Relaxed structures: TiPtSi

One point defect at a time was put into TiPtSi: Ti vacancy; Si-on-Ti antisite. The perfect cell has 24 atoms. Its lattice was held, and the atoms relaxed.

A neutral Ti vacancy in TiPtSi (Pnma), 24-atom cell, relaxed in r2SCAN (VASP):
23
Lattice="-6.3571 3.7939 0 6.3571 3.7939 0 0 -3.7939 -7.3502" pbc="T T T"
Pt -0.976 -0.914 -6.886
Pt -0.976 2.811 -6.886
Si 1.445 -0.975 -6.382
Si 1.445 2.871 -6.382
Ti 3.334 0.948 -6.082
Ti -3.024 0.948 -6.047
Ti 0.162 0.948 -4.921
Si -1.616 -0.961 -4.603
Si -1.616 2.858 -4.603
Pt 2.24 2.82 -4.138
Pt -4.117 2.871 -4.138
Pt -2.261 0.948 -3.174
Pt 4.232 0.948 -3.23
Si 1.626 4.742 -2.855
Si 1.689 0.948 -2.756
Ti -0.169 -0.905 -2.411
Ti -0.169 2.802 -2.411
Ti -3.368 2.813 -1.261
Ti 2.99 2.878 -1.261
Si -1.495 0.948 -0.902
Si -1.522 4.742 -0.928
Pt 0.992 0.948 -0.488
Pt 0.976 4.742 -0.498

A neutral Ti vacancy in TiPtSi (Pnma), 24-atom cell, relaxed in PBEsol (VASP):
23
Lattice="-6.3012 3.7803 0 6.3012 3.7803 0 0 -3.7803 -7.3256" pbc="T T T"
Pt -0.97 -0.912 -6.874
Pt -0.97 2.802 -6.874
Si 1.44 -0.976 -6.354
Si 1.44 2.866 -6.354
Ti 3.305 0.945 -6.059
Ti -2.984 0.945 -6.023
Ti 0.171 0.945 -4.915
Si -1.579 -0.962 -4.589
Si -1.579 2.852 -4.589
Pt 2.225 2.809 -4.116
Pt -4.076 2.861 -4.116
Pt -2.241 0.945 -3.179
Pt 4.185 0.945 -3.227
Si 1.59 4.725 -2.848
Si 1.667 0.945 -2.741
Ti -0.168 -0.899 -2.39
Ti -0.168 2.789 -2.39
Ti -3.348 2.799 -1.263
Ti 2.953 2.872 -1.263
Si -1.493 0.945 -0.905
Si -1.517 4.725 -0.934
Pt 0.978 0.945 -0.477
Pt 0.965 4.725 -0.482

A neutral Si-on-Ti antisite in TiPtSi (Pnma), 24-atom cell, relaxed in r2SCAN (VASP):
24
Lattice="-6.3571 3.7939 0 6.3571 3.7939 0 0 -3.7939 -7.3502" pbc="T T T"
Pt -0.975 -0.913 -6.899
Pt -0.975 2.81 -6.899
Si 1.48 -0.988 -6.47
Si 1.48 2.885 -6.47
Ti -3.021 0.948 -6.126
Ti 3.317 0.948 -6.106
Ti 0.145 0.948 -4.967
Si -1.632 -0.93 -4.629
Si -1.632 2.827 -4.629
Si 0.239 4.742 -4.421
Pt -4.159 2.814 -4.198
Pt 2.199 2.877 -4.198
Pt 4.175 0.948 -3.268
Pt -2.248 0.948 -3.204
Si 1.667 0.948 -2.825
Si 1.753 4.742 -2.61
Ti -0.156 -0.919 -2.403
Ti -0.156 2.816 -2.403
Ti 3.012 2.802 -1.297
Ti -3.345 2.889 -1.297
Si -1.525 4.742 -0.963
Si -1.534 0.948 -0.92
Pt 0.953 0.948 -0.567
Pt 0.937 4.742 -0.435

A neutral Si-on-Ti antisite in TiPtSi (Pnma), 24-atom cell, relaxed in PBEsol (VASP):
24
Lattice="-6.3012 3.7803 0 6.3012 3.7803 0 0 -3.7803 -7.3256" pbc="T T T"
Pt -0.966 -0.911 -6.88
Pt -0.966 2.802 -6.88
Si 1.477 -0.983 -6.439
Si 1.477 2.873 -6.439
Ti -2.987 0.945 -6.097
Ti 3.289 0.945 -6.072
Ti 0.151 0.945 -4.952
Si -1.614 -0.922 -4.613
Si -1.614 2.813 -4.613
Si 0.289 4.725 -4.51
Pt -4.12 2.808 -4.164
Pt 2.181 2.862 -4.164
Pt 4.131 0.945 -3.271
Pt -2.226 0.945 -3.194
Si 1.642 0.945 -2.802
Si 1.725 4.725 -2.601
Ti -0.164 -0.922 -2.389
Ti -0.164 2.812 -2.389
Ti 2.977 2.793 -1.291
Ti -3.324 2.878 -1.291
Si -1.521 4.725 -0.966
Si -1.537 0.945 -0.915
Pt 0.935 0.945 -0.551
Pt 0.927 4.725 -0.424
